Crystal record: CaCoAlSi2 (I-4m2)

This crystal was modelled from CaPdAlSi2 (I-4m2) by replacing Pd by Co.

How was it computed?
r2SCAN: meta-GGA DFT (our DFT code), gave the structure
HSE06: hybrid DFT (our DFT code), relaxed for itself
PBEsol: plane-wave DFT (our DFT code), relaxed for itself

Computing times, on virtual CPUs of a shared AMD EPYC server
Method | k-points | One run
r2SCAN (our DFT code) | 9×9×9 | 46 s on 1 CPU
PBEsol (our DFT code) | 9×9×9 | 24 s on 1 CPU
LAK (VASP) | 9×9×9 | not given
mBEEF (VASP) | 9×9×9 | not given
HSE06 (our DFT code) | 7×7×7 | 72 s on 2 CPUs
RPA@r2SCAN (VASP) | n/a | not given
PBEsol+DMFT (w2dynamics) | 12×12×12 | not given
One run is the wall time to compute the 5-atom cell from scratch, at fixed geometry with those k-points, plus any analysis of its bands, orbitals and charges, which differs between methods. The RPA's time for a cell covers about twenty starts of its program, on the primitive cell and several k-meshes, which count as one run. DMFT's k-points and times are for primitive cells, which can have fewer atoms, and one run covers its bands and all the iterations of its loop.

The properties listed below are for a state with no moment on Co. HSE06 tends to make a metal's bands too wide and its moments too large, so a GGA is often nearer to measurement. The density of states is a broadened average over interpolated bands, and can be 20% or more from the value at the Fermi level itself.

Where are the atoms?
The crystal is tetragonal (I-4m2). Its primitive cell in extended XYZ format, in Å:
5
Lattice="0 0 -3.9282 0 -3.9282 0 -5.2341 1.9641 1.9641" pbc="T T T"
Al -2.617 0 -1.964
Si -1.218 -1.964 -1.964
Si -4.016 0 0
Ca 0 0 0
Co -2.617 -1.964 0

What does the calculation predict?
Property | r2SCAN | HSE06 | PBEsol
Formation energy (eV/atom) | −0.421 | −0.306 | −0.493
Volume per atom (Å³) | 16.15 | 16.06 | 15.87
Bulk modulus (GPa) | n/a | 107 | 107
Density of states at E_F (states/eV per atom) | 0.51 | 0.33 | 0.53
Shear modulus (GPa) | n/a | 66 | 64
Debye temperature from elasticity (K) | n/a | 549 | 540

It has no band gap in r2SCAN, and the states at the Fermi level are mainly Co d and Si p. It has none in HSE06 either. Dynamical mean-field theory (PBEsol+DMFT in w2dynamics; U = 7.3 eV and J = 0.88 eV on Co d) describes the paramagnet at 600 K. Such results depend on U and J. The paramagnet is a Fermi liquid. It has a mass enhancement of 1.3 and no large unscreened d moment.

What is known of its stability?
At 0 K, r2SCAN finds no imaginary vibration at the zone centre. The RPA's numerical error is about 5 meV per atom in a crystal with a clear gap and 15 in one without, or at times three times that, so it doesn't resolve smaller differences. Its formation energies count from magnetic elements whose own energies can be 0.1 to 0.2 eV per atom off. In RPA@r2SCAN (VASP), at the r2SCAN geometry, this crystal's formation energy from the elements is −0.381 eV/atom.